Relaxed structures: NbW3S8

One point defect at a time was put into NbW3S8: S vacancy (site 2 of 4); S vacancy (site 3 of 4). The perfect cell has 36 atoms. Its lattice was held, and the atoms relaxed.

NbW3S8 (P-6m2), relaxed in PBE+D3(BJ) (GPAW):
{"group": "P-6m2", "cell": {"a": 3.187, "c": 24.078}, "sites": [["Nb", "1b", 0, 0, 0.5], ["S", "2g", 0, 0, 0.1855], ["S", "2g", 0, 0, 0.3152], ["S", "2i", "2/3", "1/3", 0.0649], ["S", "2i", "2/3", "1/3", 0.4334], ["W", "1a", 0, 0, 0], ["W", "2i", "2/3", "1/3", 0.2503]]}

A neutral S vacancy (site 2 of 4) in NbW3S8 (P-6m2), 36-atom cell, relaxed in PBE+D3(BJ) (GPAW):
{"group": "P31m", "cell": {"a": 5.52, "c": 24.078}, "sites": [["Nb", "3c", 0, "2/3", 0.5002], ["S", "1a", 0, 0, 0.0637], ["S", "1a", 0, 0, 0.4335], ["S", "1a", 0, 0, 0.5668], ["S", "2b", "1/3", "2/3", 0.0641], ["S", "2b", "1/3", "2/3", 0.4335], ["S", "2b", "1/3", "2/3", 0.5668], ["S", "2b", "1/3", "2/3", 0.9349], ["S", "3c", 0, 0.6666, 0.3153], ["S", "3c", 0, 0.6666, 0.685], ["S", "3c", 0, 0.6669, 0.1855], ["S", "3c", 0, 0.667, 0.8148], ["W", "1a", 0, 0, 0.2505], ["W", "1a", 0, 0, 0.7499], ["W", "2b", "1/3", "2/3", 0.2504], ["W", "2b", "1/3", "2/3", 0.7499], ["W", "3c", 0, 0.6712, 0.9995]]}

A neutral S vacancy (site 3 of 4) in NbW3S8 (P-6m2), 36-atom cell, relaxed in PBE+D3(BJ) (GPAW):
{"group": "P31m", "cell": {"a": 5.52, "c": 24.078}, "sites": [["Nb", "1a", 0, 0, 0.4996], ["Nb", "2b", "1/3", "2/3", 0.4998], ["S", "1a", 0, 0, 0.1868], ["S", "1a", 0, 0, 0.6847], ["S", "1a", 0, 0, 0.8144], ["S", "2b", "1/3", "2/3", 0.1861], ["S", "2b", "1/3", "2/3", 0.3154], ["S", "2b", "1/3", "2/3", 0.6847], ["S", "2b", "1/3", "2/3", 0.8145], ["S", "3c", 0, 0.3331, 0.0649], ["S", "3c", 0, 0.3333, 0.5662], ["S", "3c", 0, 0.3334, 0.433], ["S", "3c", 0, 0.3334, 0.9351], ["W", "1a", 0, 0, 0.9999], ["W", "2b", "1/3", "2/3", 0], ["W", "3c", 0, 0.3295, 0.2508], ["W", "3c", 0, 0.3333, 0.7496]]}
